Relaxed structures: Zr2Si

In Zr2Si, one Zr atom in 16 was replaced by Mn, Sr or Sb. All runs used one cell of 24 atoms, in which the atoms and the lattice relaxed.

Zr2Si (I4/mcm), relaxed in PBEsol:
{"group": "I4/mcm", "cell": {"a": 6.553, "c": 5.267}, "sites": [["Si", "4a", 0, 0, 0.25], ["Zr", "8h", 0.1577, 0.3423, 0.5]]}

Mn substituting for Zr in Zr2Si (I4/mcm), 1 in 16, spin-polarized, relaxed in PBEsol:
{"group": "Imm2", "cell": {"a": 9.115, "b": 10.518, "c": 9.235}, "sites": [["Mn", "2b", 0, 0.5, 0.3334], ["Si", "8e", 0.2428, 0.3786, 0.2517], ["Si", "8e", 0.2485, 0.3759, 0.7504], ["Zr", "2a", 0, 0, 0.3431], ["Zr", "2a", 0, 0, 0.6615], ["Zr", "2b", 0, 0.5, 0.6463], ["Zr", "4c", 0.157, 0.5, 0.9995], ["Zr", "4c", 0.1609, 0, 0.0003], ["Zr", "4d", 0, 0.2474, 0.8441], ["Zr", "4d", 0, 0.25, 0.1586], ["Zr", "8e", 0.158, 0.249, 0.5006]]}

Sr substituting for Zr in Zr2Si (I4/mcm), 1 in 16, relaxed in PBEsol:
{"group": "Imm2", "cell": {"a": 9.399, "b": 10.643, "c": 9.271}, "sites": [["Si", "8e", 0.2418, 0.3696, 0.2489], ["Si", "8e", 0.2491, 0.1245, 0.2472], ["Sr", "2a", 0, 0, 0.8523], ["Zr", "2a", 0, 0, 0.1675], ["Zr", "2b", 0, 0.5, 0.1583], ["Zr", "2b", 0, 0.5, 0.8399], ["Zr", "4c", 0.1542, 0.5, 0.4999], ["Zr", "4c", 0.1608, 0, 0.4981], ["Zr", "4d", 0, 0.2461, 0.3428], ["Zr", "4d", 0, 0.2529, 0.6575], ["Zr", "8e", 0.1588, 0.255, 0.0002]]}

Sb substituting for Zr in Zr2Si (I4/mcm), 1 in 16, relaxed in PBEsol:
{"group": "Imm2", "cell": {"a": 9.396, "b": 10.483, "c": 9.196}, "sites": [["Sb", "2a", 0, 0, 0.8542], ["Si", "8e", 0.2379, 0.3686, 0.2446], ["Si", "8e", 0.25, 0.3756, 0.7508], ["Zr", "2a", 0, 0, 0.1669], ["Zr", "2b", 0, 0.5, 0.1554], ["Zr", "2b", 0, 0.5, 0.8405], ["Zr", "4c", 0.1549, 0.5, 0.4993], ["Zr", "4c", 0.1593, 0, 0.5015], ["Zr", "4d", 0, 0.2462, 0.344], ["Zr", "4d", 0, 0.2481, 0.662], ["Zr", "8e", 0.1576, 0.2446, 0.9969]]}
